Relaxed structures: LaPd4In2

In LaPd4In2, every Pd atom was replaced by Cu, Ag or Au. Each began in the structure of LaPd4In2, and the atoms and the lattice relaxed within its symmetry.

LaCu4In2 (I4/mmm), relaxed in PBEsol (our DFT code):
{"group": "I4/mmm", "cell": {"a": 6.603, "c": 5.564}, "sites": [["Cu", "8h", 0.1827, 0.1827, 0.5], ["In", "4d", 0, 0.5, 0.25], ["La", "2a", 0, 0, 0]]}

LaCu4In2 (I4/mmm), relaxed in vdW-DF2 (VASP):
{"group": "I4/mmm", "cell": {"a": 6.95, "c": 5.92}, "sites": [["Cu", "8h", 0.1803, 0.1803, 0.5], ["In", "4d", 0, 0.5, 0.25], ["La", "2a", 0, 0, 0]]}

LaCu4In2 (I4/mmm), relaxed in r2SCAN+SOC (our DFT code):
{"group": "I4/mmm", "cell": {"a": 6.658, "c": 5.618}, "sites": [["Cu", "8h", 0.1814, 0.1814, 0.5], ["In", "4d", 0, 0.5, 0.25], ["La", "2a", 0, 0, 0]]}

LaAg4In2 (I4/mmm), relaxed in PBEsol (our DFT code):
{"group": "I4/mmm", "cell": {"a": 7.138, "c": 5.673}, "sites": [["Ag", "8h", 0.1925, 0.1925, 0.5], ["In", "4d", 0, 0.5, 0.25], ["La", "2a", 0, 0, 0]]}

LaAg4In2 (I4/mmm), relaxed in vdW-DF2 (VASP):
{"group": "I4/mmm", "cell": {"a": 7.578, "c": 6.053}, "sites": [["Ag", "8h", 0.1914, 0.1914, 0.5], ["In", "4d", 0, 0.5, 0.25], ["La", "2a", 0, 0, 0]]}

LaAg4In2 (I4/mmm), relaxed in r2SCAN+SOC (our DFT code):
{"group": "I4/mmm", "cell": {"a": 7.215, "c": 5.74}, "sites": [["Ag", "8h", 0.1921, 0.1921, 0.5], ["In", "4d", 0, 0.5, 0.25], ["La", "2a", 0, 0, 0]]}

LaAu4In2 (I4/mmm), relaxed in vdW-DF2 (VASP):
{"group": "I4/mmm", "cell": {"a": 7.571, "c": 6.156}, "sites": [["Au", "8h", 0.1979, 0.1979, 0.5], ["In", "4d", 0, 0.5, 0.25], ["La", "2a", 0, 0, 0]]}

LaAu4In2 (I4/mmm), relaxed in r2SCAN+SOC (our DFT code):
{"group": "I4/mmm", "cell": {"a": 7.17, "c": 5.716}, "sites": [["Au", "8h", 0.1944, 0.1944, 0.5], ["In", "4d", 0, 0.5, 0.25], ["La", "2a", 0, 0, 0]]}

LaCu4In2 (I4/mmm), held on the lattice of LaPd4In2, relaxed in r2SCAN (our DFT code):
{"group": "I4/mmm", "cell": {"a": 6.849, "c": 5.75}, "sites": [["Cu", "8h", 0.1789, 0.1789, 0.5], ["In", "4d", 0, 0.5, 0.25], ["La", "2a", 0, 0, 0]]}

LaCu4In2 (I4/mmm), held on the lattice of LaPd4In2, relaxed in PBEsol (our DFT code):
{"group": "I4/mmm", "cell": {"a": 6.795, "c": 5.683}, "sites": [["Cu", "8h", 0.1803, 0.1803, 0.5], ["In", "4d", 0, 0.5, 0.25], ["La", "2a", 0, 0, 0]]}

LaCu4In2 (I4/mmm), held on the lattice of LaPd4In2, relaxed in vdW-DF2 (VASP):
{"group": "I4/mmm", "cell": {"a": 7.132, "c": 6.0}, "sites": [["Cu", "8h", 0.1783, 0.1783, 0.5], ["In", "4d", 0, 0.5, 0.25], ["La", "2a", 0, 0, 0]]}

LaCu4In2 (I4/mmm), held on the lattice of LaPd4In2, relaxed in r2SCAN+SOC (our DFT code):
{"group": "I4/mmm", "cell": {"a": 6.851, "c": 5.747}, "sites": [["Cu", "8h", 0.1789, 0.1789, 0.5], ["In", "4d", 0, 0.5, 0.25], ["La", "2a", 0, 0, 0]]}
